LaYAl2 (P4/mmm)

The starting structure is a calculated one from the Alexandria database (agm003169001).

Our DFT code relaxed the cell in r2SCAN, with our DFT code's soft PAW datasets, plane waves to 500 eV, Gaussian smearing of 0.1 eV. A copy was also relaxed with the hybrid HSE06 (our DFT code).

Computing times, on virtual CPUs of a shared Intel Xeon server
Method | k-points | One run
r2SCAN (our DFT code) | 11×11×5 | 54 s on 1 CPU
r2SCAN (VASP) | 11×11×5 | not given
r2SCAN+SOC (our DFT code) | 11×11×5 | 89 s on 1 CPU
rMS-RPBEl (VASP) | 11×11×5 | not given
HSE06 (our DFT code) | 9×9×4 | 66 s on 2 CPUs
HISS (our DFT code) | 9×9×4 | 77 s on 2 CPUs
One run is the wall time to compute the 4-atom cell from scratch, at fixed geometry with those k-points, plus any analysis of its bands, orbitals and charges, which differs between methods.

The plasma energy is the unscreened one, from the bands' slopes on the Fermi surface, which was sampled on a fine grid of its own, and not on the k-mesh. It is not the plasmon's energy, which is shifted by transitions between bands. Among metals that have been measured, Drude fits to optical data mostly come within 10% of such values for simple and noble metals. They are up to about 40% lower for transition metals and their compounds, and lower still for strongly correlated ones. The mean over directions is a root mean square. The product ρλ of resistivity and mean free path follows from the Fermi surface alone, which was sampled on a fine grid of its own, and not on the k-mesh. It assumes one mean free path λ for all electrons, and gives neither ρ nor λ by itself. The smaller it is, the less resistivity a thin film's or wire's surfaces add. As a guide to real films it is rough: among metals that have been measured, fits to resistivity against thickness match it for some, and are larger for most, at times tenfold. The mean over directions is a harmonic one. HSE06 tends to make a metal's bands too wide and its moments too large, so a GGA is often nearer to measurement.

The crystal is tetragonal (P4/mmm). Its primitive cell in extended XYZ format, in Å:
4
Lattice="3.7181 0 0 0 3.7181 0 0 0 7.3819" pbc="T T T"
Al 1.859 1.859 2.033
Al 1.859 1.859 5.349
Y 0 0 3.691
La 0 0 0

Property | r2SCAN | HSE06
Formation energy (eV/atom) | −0.429 | −0.472
Volume per atom (Å³) | 25.51 | 25.33
Drude plasma energy (mean over directions), in eV | 3.65 | n/a
Resistivity times mean free path, ρλ (mean over directions), in 10⁻¹⁶ Ω m² | 23.0 | n/a

It has no band gap in r2SCAN. It has none in HSE06 or HISS either.

At 0 K, HSE06 finds no imaginary vibration at the zone centre.